Crystal record: KAuS2 (P4/mbm)

KAuS2 was modelled from KAuSe2 (P4/mbm) by replacing Se by S.

Method
r2SCAN: meta-GGA DFT (VASP), gave the structure
HSE06: hybrid DFT (VASP), relaxed for itself

Computing times, on virtual CPUs of a shared Intel Xeon server
Method | k-points | One run
r2SCAN (VASP) | 3×3×7 | 89 s on 1 CPU
SCAN (VASP) | 3×3×7 | 2.5 min on 1 CPU
TASK (VASP) | 3×3×7 | 93 s on 1 CPU
M08-SO (VASP) | 2×2×4 | 3.6 min on 4 CPUs
HSE06 (VASP) | 2×2×4 | 1.9 min on 8 CPUs
One run is the wall time to compute the 8-atom cell from scratch, at fixed geometry with those k-points, plus any analysis of its bands, orbitals and charges, which differs between methods. Semilocal runs correct the energies, forces and stresses of HSE06 (VASP) for a coarse k-mesh, and a single run's time leaves them out.

The formation energy's elemental references include the S8 molecule. For the thermal conductivity, force constants were fitted to randomly displaced supercells, with k-meshes of their own, for the phonons' Boltzmann equation with three-phonon, four-phonon and isotope scattering. The crystal is perfect, ordered and at its 0 K volume, and conduction and scattering by electrons are left out. With r2SCAN or PBEsol, half of about 90 measured crystals came within a fifth and nine in ten within a factor of 2, not counting the softest and most anharmonic, for which no value is given. Where no program gave Born charges under r2SCAN, PBEsol's were used, which in eleven tests changed a value by up to 4%. A learned potential lacks long-range dipole forces, and is typically 10 to 25% from DFT. The HSE06 k-mesh is coarse, which can put its gap about 0.05 eV off.

Structure
data_KAuS2
_symmetry_space_group_name_H-M 'P4/mbm'
_symmetry_Int_Tables_number 127
_cell_length_a 7.514
_cell_length_b 7.514
_cell_length_c 3.516
_cell_angle_alpha 90
_cell_angle_beta 90
_cell_angle_gamma 90
loop_
_atom_site_label
_atom_site_fract_x
_atom_site_fract_y
_atom_site_fract_z
K1 0 0 0
S1 0.351 0.149 0.5
Au1 0 0.5 0

Stability
At 0 K, r2SCAN finds no imaginary vibration at the zone centre.

Properties
Property | Method and value
Band gap (eV) | r2SCAN gives 1.26, HSE06 gives 2.15
Formation energy (eV/atom) | r2SCAN gives −0.713, HSE06 gives −0.597
Volume per atom (Å³) | r2SCAN gives 24.82, HSE06 gives 25.47
Mean lattice thermal conductivity at 300 K (W/(m K)) | r2SCAN gives 4.22

In r2SCAN the gap is indirect; the valence edge is mainly S p and Au d; the conduction edge is mainly S p and Au d. M08-SO typically makes a semiconductor's gap 1.7 eV too wide. The hybrid M08-SO in the program VASP disagrees on the band gap, giving 4.39 eV.